Sn7Si5 (Pm)

This crystal was built from Ge7Si5 (Pm; itself made from Ge by substitution) by replacing Ge by Sn.

How was it computed?
The geometry is from r2SCAN (VASP, 520 eV cutoff) under symmetry constraints. Values from the machine-learned potential PET-MAD-S 1.6 follow a separate relaxation.

Computing times, on virtual CPUs of a shared AMD EPYC server
Method | k-points | One run
r2SCAN (VASP) | 5×6×2 | not given
r2SCAN (GPAW) | 5×6×2 | 7.3 min on 8 CPUs
SCAN (VASP) | 5×6×2 | not given
MS-PBEl (VASP) | 5×6×2 | not given
PET-MAD-S 1.6 | n/a | under 1 s on 1 CPU
One run is the wall time to compute the 12-atom cell from scratch, at fixed geometry with those k-points, plus any analysis of its bands, orbitals and charges, which differs between methods.

Where are the atoms?
Monoclinic, Pm (No. 6), with a = 6.021 Å, b = 4.279 Å, c = 13.054 Å, β = 90.0°
Si 1b (0.737, 1/2, 0.0097), 1a (0.985, 0, 0.3522), 1b (0.773, 1/2, 0.3505), 1b (0.484, 1/2, 0.4774), 1a (0.274, 0, 0.4771)
Sn 1a (0.979, 0, 0.0088), 1b (0.526, 1/2, 0.1840), 1a (0.232, 0, 0.1890), 1a (0.025, 0, 0.6396), 1b (0.731, 1/2, 0.6433), 1b (0.522, 1/2, 0.8378), 1a (0.233, 0, 0.8306)

What does the calculation predict?
Method | Formation energy (eV/atom) | Volume per atom (Å³) | Bulk modulus (GPa)
r2SCAN | 0.151 | 28.03 | n/a
PET-MAD-S 1.6 | 0.148 | 28.16 | 54

It has no band gap in r2SCAN.

What is known of its stability?
At 0 K, PET-MAD-S 1.6 finds no imaginary vibration in a supercell of 48 atoms. In r2SCAN it is unstable against its elements.